Rb3KCu2As2 (Pm)

This crystal was built from Rb3KCu2P2 (Pm) by replacing P by As.

The geometry is from HSE06 (VASP, 500 eV cutoff) under symmetry constraints. Values from r2SCAN (VASP), the machine-learned potential PET-MAD-S 1.6+D3(BJ) and PBEsol (GPAW) follow a separate relaxation.

Computing times, on virtual CPUs of a shared Intel Xeon server
Method | k-points | One run
HSE06 (VASP) | 3×3×3 | not given
PBEsol (GPAW) | 4×4×4 | 4 min on 2 CPUs
r2SCAN (VASP) | 4×4×4 | not given
DD-PBE0 (VASP) | 2×2×2 | not given
PET-MAD-S 1.6+D3(BJ) | n/a | under 1 s on 1 CPU
One run is the wall time to compute the 8-atom cell from scratch, at fixed geometry with those k-points, plus any analysis of its bands, orbitals and charges, which differs between methods. One run of DD-PBE0 (VASP) leaves out the run for its permittivity. Semilocal runs correct the energies, forces and stresses of HSE06 (VASP) for a coarse k-mesh, and a single run's time leaves them out.

The HSE06 k-mesh is coarse, which can put its gap about 0.05 eV off.

Monoclinic, Pm (No. 6), with a = 6.367 Å, b = 6.124 Å, c = 6.622 Å, β = 107.5°
As 1a (0.247, 0, 0.573), 1b (0.692, 1/2, 0.050)
K 1b (0.285, 1/2, 0.306)
Cu 2c (0.473, 0.249, 0.809)
Rb 1a (0.005, 0, 0.993), 1a (0.662, 0, 0.323), 1b (0.944, 1/2, 0.634)

Property | Method and value
Band gap (eV) | HSE06 gives 1.68, r2SCAN gives 1.34, PBEsol gives 1.04
Formation energy (eV/atom) | HSE06 gives −0.402, r2SCAN gives −0.430, PET-MAD-S 1.6+D3(BJ) gives −0.426, PBEsol gives −0.293
Volume per atom (Å³) | HSE06 gives 30.78, r2SCAN gives 30.30, PET-MAD-S 1.6+D3(BJ) gives 29.26, PBEsol gives 29.44
Bulk modulus (GPa) | PET-MAD-S 1.6+D3(BJ) gives 24
Harmonic-mean electron mass (m_e) | HSE06 gives 0.259, r2SCAN gives 0.328, PBEsol gives 0.281

In HSE06 the conduction edge is mainly Cu d and As s.

At 0 K, PET-MAD-S 1.6+D3(BJ) finds no imaginary vibration in a supercell of 64 atoms.